BaRhZn2 (R-3m)

This crystal was derived from BaRhCu2 (R-3m) by replacing Cu by Zn.

r2SCAN: meta-GGA DFT, gave the structure
HSE06: hybrid DFT, relaxed for itself

Computing times, on virtual CPUs of a shared Intel Xeon server
Method | k-points | One run
r2SCAN | 12×12×12 | 2.4 min on 1 CPU
r2SCAN+SOC | 12×12×12 | 2.1 min on 2 CPUs
HSE06 | 10×10×10 | 85 s on 8 CPUs
HSE03+SOC | 10×10×10 | 6.9 min on 16 CPUs
One run is the wall time to compute the 4-atom cell from scratch, at fixed geometry with those k-points, plus any analysis of its bands, orbitals and charges, which differs between methods.

The plasma energy is the unscreened one, from the bands' slopes on the Fermi surface, which was sampled on a fine grid of its own, and not on the k-mesh. It is not the plasmon's energy, which is shifted by transitions between bands. Among metals that have been measured, Drude fits to optical data mostly come within 10% of such values for simple and noble metals. They are up to about 40% lower for transition metals and their compounds, and lower still for strongly correlated ones. The mean over directions is a root mean square, and can be far from the value in any one direction: here the values in the basal plane and along c differ by a factor of up to 2.4. The product ρλ of resistivity and mean free path follows from the Fermi surface alone, which was sampled on a fine grid of its own, and not on the k-mesh. It assumes one mean free path λ for all electrons, and gives neither ρ nor λ by itself. The smaller it is, the less resistivity a thin film's or wire's surfaces add. As a guide to real films it is rough: among metals that have been measured, fits to resistivity against thickness match it for some, and are larger for most, at times tenfold. The mean over directions is a harmonic one, and can be far from the value in any one direction: here the values in the basal plane and along c differ by a factor of up to 4.2. HSE06 tends to make a metal's bands too wide and its moments too large, so a GGA is often nearer to measurement.

The crystal is trigonal (R-3m). Its primitive cell in extended XYZ format, in Å:
4
Lattice="4.3518 0 0 -2.1759 -3.7688 0 0 2.5125 -5.7228" pbc="T T T"
Zn 2.176 -1.256 -2.425
Zn 0 0 -3.298
Rh 2.176 1.256 -2.861
Ba 0 0 0

Property | r2SCAN | HSE06
Formation energy (eV/atom) | −0.372 | −0.391
Volume per atom (Å³) | 23.46 | 23.93
Drude plasma energy (mean over directions), in eV | 4.22 | n/a
Resistivity times mean free path, ρλ (mean over directions), in 10⁻¹⁶ Ω m² | 17.3 | n/a

It has no band gap in r2SCAN. It has none in HSE06 or HSE03+SOC either.

At 0 K, PBEsol in a DFT program finds an imaginary vibration in a supercell of 256 atoms, which may only come from too few k-points.